Crystal record: MgPd3Co2 (P-3m1)

This crystal was built from MgPd3Cu2 (P-3m1) by replacing Cu by Ag, then replacing Ag by Co.

Our DFT code relaxed the cell in r2SCAN, with our DFT code's soft PAW datasets, plane waves to 500 eV, Gaussian smearing of 0.1 eV. That geometry also served for PBEsol+SOC (VASP). A copy was also relaxed with the hybrid HSE06 (our DFT code) and PBEsol (our DFT code).

Computing times, on virtual CPUs of a shared AMD EPYC server
Method | k-points | One run
r2SCAN (our DFT code) | 10×10×7 | 1.7 min on 1 CPU
PBEsol (our DFT code) | 10×10×7 | 42 s on 1 CPU
PBEsol+SOC (VASP) | 10×10×7 | not given
rSCAN (VASP) | 10×10×7 | not given
HSE06 (our DFT code) | 8×8×6 | 44 s on 8 CPUs
One run is the wall time to compute the 6-atom cell from scratch, at fixed geometry with those k-points, plus any analysis of its bands, orbitals and charges, which differs between methods.

A machine-learned potential finds that this structure, once disturbed, distorts and gains at least 51 meV per atom. r2SCAN tends to overstate a metal's moments. HSE06 tends to make a metal's bands too wide and its moments too large, so a GGA is often nearer to measurement. The density of states is a broadened average over interpolated bands, and can be 20% or more from the value at the Fermi level itself. Bulk MgPd3Co2 was computed with parallel spins. At its relaxed geometry under PBEsol, the lower of two antiparallel starts ends about 20 meV per magnetic atom higher, and no other order was tried.

The crystal is trigonal (P-3m1). Its primitive cell in extended XYZ format, in Å:
6
Lattice="4.3346 0 0 -2.1673 3.7538 0 0 0 5.2086" pbc="T T T"
Mg 0 0 0
Co 0 2.503 3.363
Co 2.167 1.251 1.845
Pd 0 0 2.604
Pd 0 2.503 0.84
Pd 2.167 1.251 4.369

Property | Method and value
Formation energy (eV/atom) | r2SCAN gives −0.150, HSE06 gives −0.547, PBEsol gives −0.068
Spin moment per atom (μB) | r2SCAN gives 0.74, HSE06 gives 0.74, PBEsol gives 0.69, PBEsol+SOC gives 0.70
Volume per atom (Å³) | r2SCAN gives 14.13, HSE06 gives 14.45, PBEsol gives 13.57
Density of states at E_F (states/eV per atom) | r2SCAN gives 0.63, HSE06 gives 0.21, PBEsol gives 1.21, PBEsol+SOC gives 1.40
Highest phonon at Γ (cm⁻¹) | r2SCAN gives 309, HSE06 gives 285, PBEsol gives 322

It has no band gap in r2SCAN. It has none in HSE06 either.

At 0 K, r2SCAN finds no imaginary vibration at the zone centre, though PBEsol finds it unstable against strain.